Relaxed structures: SrMg2InSn

In SrMg2InSn, one Sr atom in 9 was replaced by Na or La. All runs used one cell of 45 atoms, in which the atoms and the lattice relaxed.

SrMg2InSn (I4mm), relaxed in PBEsol:
{"group": "I4mm", "cell": {"a": 4.661, "c": 12.566}, "sites": [["In", "2a", 0, 0, 0.386], ["Mg", "4b", 0, 0.5, 0.2489], ["Sn", "2a", 0, 0, 0.6097], ["Sr", "2a", 0, 0, 0.0018]]}

Na substituting for Sr in SrMg2InSn (I4mm), 1 in 9, relaxed in r2SCAN:
{"group": "I4mm", "cell": {"a": 14.099, "c": 12.629}, "sites": [["In", "2a", 0, 0, 0.3861], ["In", "8c", 0.1657, 0.1657, 0.8872], ["In", "8d", 0, 0.333, 0.3856], ["Mg", "4b", 0, 0.5, 0.2483], ["Mg", "8d", 0, 0.1659, 0.2467], ["Mg", "8d", 0, 0.1668, 0.7489], ["Mg", "16e", 0.1663, 0.3327, 0.7486], ["Na", "2a", 0, 0, 0.9994], ["Sn", "2a", 0, 0, 0.6109], ["Sn", "8c", 0.1673, 0.1673, 0.1113], ["Sn", "8d", 0, 0.3334, 0.6103], ["Sr", "8c", 0.1665, 0.1665, 0.5019], ["Sr", "8d", 0, 0.3321, 0.0021]]}

Na substituting for Sr in SrMg2InSn (I4mm), 1 in 9, relaxed in PBEsol:
{"group": "I4mm", "cell": {"a": 13.959, "c": 12.596}, "sites": [["In", "2a", 0, 0, 0.3866], ["In", "8c", 0.1657, 0.1657, 0.8875], ["In", "8d", 0, 0.333, 0.3861], ["Mg", "4b", 0, 0.5, 0.2485], ["Mg", "8d", 0, 0.1661, 0.2471], ["Mg", "8d", 0, 0.1669, 0.7487], ["Mg", "16e", 0.1663, 0.3327, 0.7488], ["Na", "2a", 0, 0, 0.9995], ["Sn", "2a", 0, 0, 0.6099], ["Sn", "8c", 0.1674, 0.1674, 0.1105], ["Sn", "8d", 0, 0.3335, 0.6092], ["Sr", "8c", 0.1665, 0.1665, 0.5022], ["Sr", "8d", 0, 0.3321, 0.0024]]}

La substituting for Sr in SrMg2InSn (I4mm), 1 in 9, relaxed in r2SCAN:
{"group": "I4mm", "cell": {"a": 14.102, "c": 12.582}, "sites": [["In", "2a", 0, 0, 0.3853], ["In", "8c", 0.1655, 0.1655, 0.8852], ["In", "8d", 0, 0.3335, 0.3854], ["La", "2a", 0, 0, 0.0012], ["Mg", "4b", 0, 0.5, 0.2491], ["Mg", "8d", 0, 0.1656, 0.7491], ["Mg", "8d", 0, 0.1662, 0.2495], ["Mg", "16e", 0.1667, 0.3329, 0.2493], ["Sn", "2a", 0, 0, 0.6102], ["Sn", "8c", 0.1649, 0.1649, 0.1098], ["Sn", "8d", 0, 0.3331, 0.6112], ["Sr", "8c", 0.1672, 0.1672, 0.5011], ["Sr", "8d", 0, 0.3342, 0.0012]]}

La substituting for Sr in SrMg2InSn (I4mm), 1 in 9, relaxed in PBEsol:
{"group": "I4mm", "cell": {"a": 13.953, "c": 12.546}, "sites": [["In", "2a", 0, 0, 0.3858], ["In", "8c", 0.1653, 0.1653, 0.8858], ["In", "8d", 0, 0.3334, 0.3859], ["La", "2a", 0, 0, 0.0018], ["Mg", "4b", 0, 0.5, 0.2491], ["Mg", "8d", 0, 0.1654, 0.7494], ["Mg", "8d", 0, 0.166, 0.2492], ["Mg", "16e", 0.1668, 0.3327, 0.2493], ["Sn", "2a", 0, 0, 0.6093], ["Sn", "8c", 0.1648, 0.1648, 0.1087], ["Sn", "8d", 0, 0.333, 0.6104], ["Sr", "8c", 0.1672, 0.1672, 0.5015], ["Sr", "8d", 0, 0.3341, 0.0015]]}
